Relaxed structures: Sr3Zn3Ga

Films of Sr3Zn3Ga were cut with (001), (010) or (110) faces. Each has the bulk's composition, and bare surfaces. Indices refer to the conventional cell of the ordered crystal (P-1). The in-plane lattice was held at the bulk's, and all atoms relaxed.

The (001) surface of Sr3Zn3Ga (P-1), 14.6 Å film, relaxed in PBEsol:
14
Lattice="6.0273 0.0011 0 -1.7568 4.2489 0 0 0 26.4305" pbc="T T F"
Zn 3.792 1.607 6.787
Sr 0.675 2.808 7.204
Ga 3.637 4.03 7.504
Zn 0.553 0.272 9.699
Sr 3.62 1.538 9.873
Sr 0.625 2.787 12.067
Zn 3.74 4.075 12.065
Zn 0.627 0.297 14.366
Sr 3.742 1.585 14.364
Sr 0.747 2.834 16.557
Zn 3.814 4.1 16.732
Ga 0.73 0.342 18.926
Sr 3.692 1.565 19.227
Zn 0.575 2.766 19.643

The (010) surface of Sr3Zn3Ga (P-1), 11.1 Å film, relaxed in PBEsol:
28
Lattice="4.5978 -0.002 0 -2.2672 14.6236 0 0 0 21.9003" pbc="T T F"
Sr 2.298 1.128 6.429
Sr 2.314 5.777 6.482
Sr 0.019 11.07 6.463
Zn 0.019 7.876 7.104
Zn 0.004 3.447 7.484
Zn 2.309 13.441 7.485
Ga 2.322 8.895 7.554
Zn 0.01 1.151 8.652
Ga 0.013 5.76 8.703
Zn 2.32 11.202 8.715
Sr 2.309 3.406 9.702
Zn 2.317 6.748 9.662
Sr 0.024 13.507 9.705
Sr 0.022 9.012 9.967
Sr 0.016 5.688 11.934
Sr 0.014 1.193 12.195
Zn 2.319 7.95 12.239
Sr 2.327 11.292 12.198
Zn 2.316 3.496 13.185
Ga 0.025 8.941 13.198
Zn 0.028 13.549 13.249
Ga 2.314 5.804 14.346
Zn 2.327 1.257 14.416
Zn 0.034 11.254 14.417
Zn 0.019 6.825 14.796
Sr 0.02 3.63 15.437
Sr 2.322 8.922 15.418
Sr 2.338 13.57 15.471

The (110) surface of Sr3Zn3Ga (P-1), 8.4 Å film, relaxed in PBEsol:
28
Lattice="6.025 0.0076 0 -0.7835 14.7776 0 0 0 21.1852" pbc="T T F"
Sr 1.461 3.557 6.619
Zn 4.143 7.609 7.234
Sr 0.64 13.773 7.16
Sr 0.871 9.064 7.803
Zn 4.551 3.632 7.918
Ga -0.235 5.902 7.968
Zn 5.672 1.429 8.396
Zn 3.773 13.904 8.475
Zn 4.853 11.629 8.882
Ga 3.822 9.306 9.062
Sr 2.696 5.998 9.37
Sr 2.766 1.638 9.836
Zn -0.355 7.343 10.213
Sr 1.965 11.927 10.388
Sr 5.785 4.083 10.797
Zn 2.08 8.658 10.973
Sr 4.984 14.371 11.349
Sr 5.053 10.011 11.816
Ga 3.928 6.703 12.123
Zn 2.896 4.38 12.303
Zn 3.977 2.106 12.71
Zn 2.077 14.581 12.789
Ga 1.96 10.1 13.217
Zn 3.198 12.378 13.267
Sr 0.853 6.938 13.382
Sr 1.084 2.229 14.025
Zn 3.607 8.4 13.952
Sr 0.264 12.445 14.566
